Relaxed structures: Fe3Ni

The outermost plane of Fe on both faces of a (111) film of Fe3Ni was replaced by Mo or Pt. The film has 16 atoms in its cell. They relaxed, at the in-plane lattice that an earlier step gave it.

A (111) film of Fe3Ni, about 8 Å thick, spin-polarized, relaxed in PBEsol (VASP):
16
Lattice="4.9515 0 0 -2.4758 4.2882 0 0 0 19.036" pbc="T T F"
Fe 0 1.434 6.449
Fe -1.234 3.571 6.449
Fe 1.234 3.571 6.449
Ni 2.476 1.429 6.496
Fe 1.229 0.71 8.519
Fe 3.723 0.71 8.519
Ni 0 2.859 8.462
Fe 2.476 2.869 8.519
Fe -1.229 2.149 10.517
Fe 1.229 2.149 10.517
Fe 0 4.278 10.517
Ni 0 0 10.574
Ni 2.476 1.429 12.54
Fe 0 1.425 12.587
Fe -1.242 3.576 12.587
Fe 1.242 3.576 12.587

A (111) film of Fe3Ni, about 8 Å thick, with Mo for the outermost Fe, spin-polarized, relaxed in PBEsol (VASP):
16
Lattice="4.9515 0 0 -2.4758 4.2882 0 0 0 19.178" pbc="T T F"
Mo 0 1.414 6.417
Mo -1.251 3.581 6.417
Mo 1.251 3.581 6.417
Ni 2.476 1.429 6.658
Fe 1.245 0.719 8.592
Fe 3.706 0.719 8.592
Ni 0 2.859 8.634
Fe 2.476 2.85 8.592
Ni 0 0 10.544
Fe 2.476 0.009 10.586
Fe 1.245 2.14 10.586
Fe 3.706 2.14 10.586
Ni 2.476 1.429 12.52
Mo 0 1.445 12.761
Mo -1.225 3.566 12.761
Mo 1.225 3.566 12.761

A (111) film of Fe3Ni, about 8 Å thick, with Pt for the outermost Fe, spin-polarized, relaxed in PBEsol (VASP):
16
Lattice="4.9515 0 0 -2.4758 4.2882 0 0 0 19.178" pbc="T T F"
Pt 0 1.43 6.346
Pt -1.238 3.573 6.346
Pt 1.238 3.573 6.346
Ni 2.476 1.429 6.411
Fe 1.245 0.719 8.507
Fe 3.707 0.719 8.507
Fe 2.476 2.851 8.507
Ni 0 2.859 8.652
Ni 0 0 10.526
Fe 2.476 0.008 10.671
Fe 1.245 2.14 10.671
Fe 3.707 2.14 10.671
Pt 0 1.429 12.832
Ni 2.476 1.429 12.767
Pt -1.238 3.574 12.832
Pt 1.238 3.574 12.832
